Relaxed structures: SnSiC2

A uniaxial stress strained SnSiC2 along [1-100]. Positive strain is tensile. Indices refer to the conventional cell of the ordered crystal (P3m1). The atoms and the rest of the lattice relaxed, so that the only stress is the imposed one.

SnSiC2 (P3m1), -3% uniaxial strain along [1-100], relaxed in PBEsol (VASP):
{"group": "Cm", "cell": {"a": 5.579, "b": 3.35, "c": 16.459, "beta": 90.04}, "sites": [["C", "2a", 0.0103, 0, 0.3748], ["C", "2a", 0.169, 0.5, 0.189], ["C", "2a", 0.1693, 0.5, 0.5572], ["C", "2a", 0.3293, 0, 0.0396], ["C", "2a", 0.3303, 0, 0.7041], ["C", "2a", 0.4896, 0.5, 0.8902], ["Si", "2a", 0.1656, 0.5, 0.6694], ["Si", "2a", 0.3337, 0, 0.1542], ["Si", "2a", 0.4941, 0.5, 0.0029], ["Sn", "2a", 0.0087, 0, 0.5048], ["Sn", "2a", 0.1707, 0.5, 0.3224], ["Sn", "2a", 0.3292, 0, 0.8374]]}

SnSiC2 (P3m1), -1.5% uniaxial strain along [1-100], relaxed in PBEsol (VASP):
{"group": "Cm", "cell": {"a": 5.666, "b": 3.335, "c": 16.436, "beta": 90.02}, "sites": [["C", "2a", 0.0049, 0, 0.3747], ["C", "2a", 0.1676, 0.5, 0.1891], ["C", "2a", 0.168, 0.5, 0.5569], ["C", "2a", 0.3313, 0, 0.0395], ["C", "2a", 0.332, 0, 0.704], ["C", "2a", 0.4951, 0.5, 0.8899], ["Si", "2a", 0.1661, 0.5, 0.6695], ["Si", "2a", 0.3335, 0, 0.1543], ["Si", "2a", 0.4973, 0.5, 0.0029], ["Sn", "2a", 0.0042, 0, 0.505], ["Sn", "2a", 0.1686, 0.5, 0.3228], ["Sn", "2a", 0.3313, 0, 0.8376]]}

SnSiC2 (P3m1), +1.5% uniaxial strain along [1-100], relaxed in PBEsol (VASP):
{"group": "Cm", "cell": {"a": 5.838, "b": 3.308, "c": 16.381, "beta": 90.03}, "sites": [["C", "2a", 0.0042, 0, 0.3743], ["C", "2a", 0.1648, 0.5, 0.0394], ["C", "2a", 0.1657, 0.5, 0.7038], ["C", "2a", 0.334, 0, 0.1891], ["C", "2a", 0.3343, 0, 0.5564], ["C", "2a", 0.4959, 0.5, 0.8893], ["Si", "2a", 0.1669, 0.5, 0.1546], ["Si", "2a", 0.3327, 0, 0.6695], ["Si", "2a", 0.4979, 0.5, 0.003], ["Sn", "2a", 0.0036, 0, 0.5054], ["Sn", "2a", 0.1652, 0.5, 0.838], ["Sn", "2a", 0.3348, 0, 0.3234]]}

SnSiC2 (P3m1), +3% uniaxial strain along [1-100], relaxed in PBEsol (VASP):
{"group": "Cm", "cell": {"a": 5.925, "b": 3.297, "c": 16.351, "beta": 90.06}, "sites": [["C", "2a", 0.0079, 0, 0.3741], ["C", "2a", 0.1632, 0.5, 0.0394], ["C", "2a", 0.165, 0.5, 0.7037], ["C", "2a", 0.3343, 0, 0.1892], ["C", "2a", 0.335, 0, 0.5561], ["C", "2a", 0.4924, 0.5, 0.889], ["Si", "2a", 0.1674, 0.5, 0.1548], ["Si", "2a", 0.3319, 0, 0.6694], ["Si", "2a", 0.4964, 0.5, 0.003], ["Sn", "2a", 0.0065, 0, 0.5056], ["Sn", "2a", 0.1641, 0.5, 0.8382], ["Sn", "2a", 0.336, 0, 0.3237]]}

SnSiC2 (P3m1), +3% uniaxial strain along [1-100], other dimensions held, relaxed in PBEsol (VASP):
{"group": "Cm", "cell": {"a": 5.925, "b": 3.321, "c": 16.408, "beta": 90.0}, "sites": [["C", "2a", 0.0062, 0, 0.3741], ["C", "2a", 0.1639, 0.5, 0.0394], ["C", "2a", 0.1653, 0.5, 0.7037], ["C", "2a", 0.3339, 0, 0.1892], ["C", "2a", 0.3346, 0, 0.556], ["C", "2a", 0.4941, 0.5, 0.889], ["Si", "2a", 0.1672, 0.5, 0.1547], ["Si", "2a", 0.3321, 0, 0.6693], ["Si", "2a", 0.4972, 0.5, 0.0029], ["Sn", "2a", 0.0053, 0, 0.5057], ["Sn", "2a", 0.1648, 0.5, 0.8383], ["Sn", "2a", 0.3354, 0, 0.3239]]}
